Relaxed structures: MnB2GeO6

In MnB2GeO6, one B atom in 8 was replaced by Si, Cd or Sn. All runs used one cell of 40 atoms, in which the atoms and the lattice relaxed.

MnB2GeO6 (R-3), spin-polarized, relaxed in B3LYP:
{"group": "R-3", "cell": {"a": 4.657, "c": 15.038}, "sites": [["B", "6c", 0, 0, 0.2386], ["Ge", "3b", 0, 0, 0.5], ["Mn", "3a", 0, 0, 0], ["O", "18f", 0.0231, 0.3891, 0.9078]]}

MnB2GeO6 (R-3), spin-polarized, relaxed in HSE06:
{"group": "R-3", "cell": {"a": 4.626, "c": 14.885}, "sites": [["B", "6c", 0, 0, 0.2384], ["Ge", "3b", 0, 0, 0.5], ["Mn", "3a", 0, 0, 0], ["O", "18f", 0.0218, 0.3876, 0.9078]]}

Si substituting for B in MnB2GeO6 (R-3), 1 in 8, spin-polarized, relaxed in r2SCAN:
{"group": "R3", "cell": {"a": 9.357, "c": 15.08}, "sites": [["B", "3a", 0, 0, 0.7612], ["B", "9b", 0.0004, 0.4994, 0.2426], ["B", "9b", 0.0119, 0.5117, 0.7607], ["Ge", "3a", 0, 0, 0.5092], ["Ge", "9b", 0.0136, 0.5102, 0.5033], ["Mn", "3a", 0, 0, 0.9895], ["Mn", "9b", 0.0175, 0.5101, 0.9988], ["O", "9b", 0.0052, 0.6888, 0.0926], ["O", "9b", 0.0145, 0.168, 0.1046], ["O", "9b", 0.015, 0.1548, 0.7607], ["O", "9b", 0.0266, 0.8431, 0.583], ["O", "9b", 0.0281, 0.3495, 0.5742], ["O", "9b", 0.1583, 0.6815, 0.577], ["O", "9b", 0.1638, 0.4614, 0.0821], ["O", "9b", 0.1698, 0.1448, 0.2382], ["Si", "3a", 0, 0, 0.1869]]}

Si substituting for B in MnB2GeO6 (R-3), 1 in 8, spin-polarized, relaxed in PBEsol:
{"group": "R3", "cell": {"a": 9.353, "c": 15.007}, "sites": [["B", "3a", 0, 0, 0.7606], ["B", "9b", 0.0007, 0.5013, 0.2437], ["B", "9b", 0.0107, 0.5109, 0.7604], ["Ge", "3a", 0, 0, 0.5054], ["Ge", "9b", 0.0142, 0.5098, 0.5034], ["Mn", "3a", 0, 0, 0.9893], ["Mn", "9b", 0.0158, 0.509, 0.998], ["O", "9b", 0.0063, 0.6873, 0.0923], ["O", "9b", 0.0129, 0.1544, 0.7599], ["O", "9b", 0.0148, 0.1684, 0.1042], ["O", "9b", 0.0228, 0.8381, 0.5846], ["O", "9b", 0.0273, 0.3465, 0.5747], ["O", "9b", 0.1602, 0.681, 0.5779], ["O", "9b", 0.1633, 0.4633, 0.081], ["O", "9b", 0.1702, 0.1452, 0.2392], ["Si", "3a", 0, 0, 0.1868]]}

Si substituting for B in MnB2GeO6 (R-3), 1 in 8, spin-polarized, relaxed in r2SCAN+rVV10:
{"group": "R3", "cell": {"a": 9.341, "c": 14.965}, "sites": [["B", "3a", 0, 0, 0.7603], ["B", "9b", 0.0005, 0.4998, 0.2429], ["B", "9b", 0.0116, 0.5116, 0.7606], ["Ge", "3a", 0, 0, 0.5078], ["Ge", "9b", 0.0136, 0.5098, 0.5032], ["Mn", "3a", 0, 0, 0.9897], ["Mn", "9b", 0.0161, 0.5092, 0.9988], ["O", "9b", 0.0049, 0.6887, 0.0921], ["O", "9b", 0.0143, 0.1683, 0.1045], ["O", "9b", 0.0144, 0.1548, 0.76], ["O", "9b", 0.026, 0.8426, 0.583], ["O", "9b", 0.028, 0.3493, 0.5747], ["O", "9b", 0.1585, 0.6813, 0.577], ["O", "9b", 0.1643, 0.4623, 0.0825], ["O", "9b", 0.1701, 0.1451, 0.2389], ["Si", "3a", 0, 0, 0.1876]]}

Si substituting for B in MnB2GeO6 (R-3), 1 in 8, spin-polarized, relaxed in B3LYP:
{"group": "R3", "cell": {"a": 9.421, "c": 15.343}, "sites": [["B", "3a", 0, 0, 0.7626], ["B", "9b", 0.0128, 0.5121, 0.7608], ["B", "9b", 0.1652, 0.3334, 0.5757], ["Ge", "3a", 0, 0, 0.5106], ["Ge", "9b", 0.0141, 0.5116, 0.5036], ["Mn", "3a", 0, 0, 0.9892], ["Mn", "9b", 0.0195, 0.5112, 0.9989], ["O", "9b", 0.006, 0.6897, 0.0934], ["O", "9b", 0.0157, 0.1683, 0.105], ["O", "9b", 0.0169, 0.1544, 0.7621], ["O", "9b", 0.0289, 0.8442, 0.5828], ["O", "9b", 0.0291, 0.3504, 0.5733], ["O", "9b", 0.1578, 0.6824, 0.5771], ["O", "9b", 0.1638, 0.4595, 0.0812], ["O", "9b", 0.1693, 0.1435, 0.2366], ["Si", "3a", 0, 0, 0.1859]]}

Si substituting for B in MnB2GeO6 (R-3), 1 in 8, spin-polarized, relaxed in HSE06:
{"group": "R3", "cell": {"a": 9.351, "c": 15.17}, "sites": [["B", "3a", 0, 0, 0.7623], ["B", "9b", 0.0002, 0.4988, 0.2419], ["B", "9b", 0.0125, 0.5123, 0.7614], ["Ge", "3a", 0, 0, 0.509], ["Ge", "9b", 0.0137, 0.5108, 0.5035], ["Mn", "3a", 0, 0, 0.9895], ["Mn", "9b", 0.0187, 0.5107, 0.9988], ["O", "9b", 0.0046, 0.6893, 0.093], ["O", "9b", 0.0147, 0.168, 0.1051], ["O", "9b", 0.0159, 0.1549, 0.7617], ["O", "9b", 0.028, 0.8444, 0.5821], ["O", "9b", 0.0284, 0.3505, 0.5737], ["O", "9b", 0.1579, 0.6818, 0.5768], ["O", "9b", 0.1649, 0.4611, 0.0825], ["O", "9b", 0.1697, 0.1444, 0.2373], ["Si", "3a", 0, 0, 0.1859]]}

Cd substituting for B in MnB2GeO6 (R-3), 1 in 8, spin-polarized, relaxed in r2SCAN:
{"group": "R3", "cell": {"a": 9.371, "c": 14.769}, "sites": [["B", "3a", 0, 0, 0.7593], ["B", "9b", 0.0035, 0.5018, 0.7604], ["B", "9b", 0.1568, 0.3402, 0.5707], ["Cd", "3a", 0, 0, 0.2999], ["Ge", "3a", 0, 0, 0.5026], ["Ge", "9b", 0.0012, 0.5103, 0.5004], ["Mn", "3a", 0, 0, 0.0021], ["Mn", "9b", 0.1676, 0.81, 0.3282], ["O", "9b", 0.0031, 0.3153, 0.9101], ["O", "9b", 0.0056, 0.8028, 0.2416], ["O", "9b", 0.0103, 0.1919, 0.0938], ["O", "9b", 0.0112, 0.6936, 0.0835], ["O", "9b", 0.0183, 0.1559, 0.7539], ["O", "9b", 0.0466, 0.8645, 0.5754], ["O", "9b", 0.1723, 0.6926, 0.5678], ["O", "9b", 0.1793, 0.0296, 0.4262]]}

Cd substituting for B in MnB2GeO6 (R-3), 1 in 8, spin-polarized, relaxed in PBEsol:
{"group": "R3", "cell": {"a": 9.372, "c": 14.698}, "sites": [["B", "3a", 0, 0, 0.7586], ["B", "9b", 0.0036, 0.5026, 0.7603], ["B", "9b", 0.157, 0.34, 0.5714], ["Cd", "3a", 0, 0, 0.2991], ["Ge", "3a", 0, 0, 0.5028], ["Ge", "9b", 0.0018, 0.5099, 0.5001], ["Mn", "3a", 0, 0, 0.002], ["Mn", "9b", 0.167, 0.8111, 0.328], ["O", "9b", 0.0025, 0.3166, 0.9109], ["O", "9b", 0.0074, 0.8031, 0.2416], ["O", "9b", 0.0107, 0.6916, 0.0827], ["O", "9b", 0.011, 0.1905, 0.0931], ["O", "9b", 0.0153, 0.1552, 0.7532], ["O", "9b", 0.045, 0.8627, 0.5762], ["O", "9b", 0.1736, 0.6925, 0.5688], ["O", "9b", 0.1799, 0.0289, 0.4261]]}

Cd substituting for B in MnB2GeO6 (R-3), 1 in 8, spin-polarized, relaxed in r2SCAN+rVV10:
{"group": "R3", "cell": {"a": 9.351, "c": 14.687}, "sites": [["B", "3a", 0, 0, 0.7594], ["B", "9b", 0.0035, 0.5019, 0.7601], ["B", "9b", 0.1569, 0.3403, 0.5712], ["Cd", "3a", 0, 0, 0.2997], ["Ge", "3a", 0, 0, 0.5029], ["Ge", "9b", 0.0012, 0.5103, 0.5003], ["Mn", "3a", 0, 0, 0.0022], ["Mn", "9b", 0.1684, 0.8116, 0.3285], ["O", "9b", 0.0034, 0.3156, 0.9107], ["O", "9b", 0.0067, 0.8034, 0.2409], ["O", "9b", 0.01, 0.1916, 0.0934], ["O", "9b", 0.011, 0.6931, 0.0828], ["O", "9b", 0.0181, 0.1561, 0.7539], ["O", "9b", 0.0463, 0.8644, 0.5759], ["O", "9b", 0.1724, 0.6923, 0.5681], ["O", "9b", 0.1793, 0.029, 0.4262]]}

Sn substituting for B in MnB2GeO6 (R-3), 1 in 8, spin-polarized, relaxed in r2SCAN:
{"group": "R3", "cell": {"a": 9.483, "c": 15.013}, "sites": [["B", "3a", 0, 0, 0.7578], ["B", "9b", 0.0028, 0.4923, 0.2407], ["B", "9b", 0.16, 0.8255, 0.0944], ["Ge", "3a", 0, 0, 0.5005], ["Ge", "9b", 0.0224, 0.5211, 0.5055], ["Mn", "3a", 0, 0, 0.9906], ["Mn", "9b", 0.001, 0.5006, 0.0011], ["O", "9b", 0.0076, 0.6873, 0.0908], ["O", "9b", 0.017, 0.1535, 0.7577], ["O", "9b", 0.0204, 0.1901, 0.0963], ["O", "9b", 0.0225, 0.3505, 0.5762], ["O", "9b", 0.0362, 0.8556, 0.576], ["O", "9b", 0.1605, 0.6892, 0.9147], ["O", "9b", 0.1701, 0.6948, 0.5746], ["O", "9b", 0.1832, 0.4834, 0.0926], ["Sn", "3a", 0, 0, 0.1896]]}

Sn substituting for B in MnB2GeO6 (R-3), 1 in 8, spin-polarized, relaxed in PBEsol:
{"group": "R3", "cell": {"a": 9.484, "c": 14.908}, "sites": [["B", "3a", 0, 0, 0.7572], ["B", "9b", 0.0029, 0.4928, 0.2412], ["B", "9b", 0.1611, 0.8262, 0.0941], ["Ge", "3a", 0, 0, 0.5005], ["Ge", "9b", 0.0217, 0.52, 0.505], ["Mn", "3a", 0, 0, 0.9903], ["Mn", "9b", 0.0008, 0.5007, 0.0009], ["O", "9b", 0.0086, 0.6872, 0.09], ["O", "9b", 0.015, 0.1531, 0.7567], ["O", "9b", 0.0192, 0.1902, 0.0957], ["O", "9b", 0.0213, 0.3486, 0.5771], ["O", "9b", 0.0342, 0.8534, 0.5769], ["O", "9b", 0.1587, 0.6878, 0.9161], ["O", "9b", 0.1713, 0.6948, 0.575], ["O", "9b", 0.1811, 0.4835, 0.0918], ["Sn", "3a", 0, 0, 0.1903]]}

Sn substituting for B in MnB2GeO6 (R-3), 1 in 8, spin-polarized, relaxed in r2SCAN+rVV10:
{"group": "R3", "cell": {"a": 9.464, "c": 14.899}, "sites": [["B", "3a", 0, 0, 0.7572], ["B", "9b", 0.0028, 0.4928, 0.2409], ["B", "9b", 0.1608, 0.826, 0.0941], ["Ge", "3a", 0, 0, 0.5005], ["Ge", "9b", 0.0218, 0.5203, 0.5052], ["Mn", "3a", 0, 0, 0.9911], ["Mn", "9b", 0.0004, 0.4999, 0.0012], ["O", "9b", 0.0078, 0.688, 0.0905], ["O", "9b", 0.0169, 0.1538, 0.757], ["O", "9b", 0.0192, 0.1904, 0.096], ["O", "9b", 0.0223, 0.3501, 0.5763], ["O", "9b", 0.0353, 0.855, 0.5764], ["O", "9b", 0.1599, 0.6895, 0.9157], ["O", "9b", 0.1703, 0.6945, 0.5744], ["O", "9b", 0.1827, 0.0322, 0.4258], ["Sn", "3a", 0, 0, 0.1909]]}
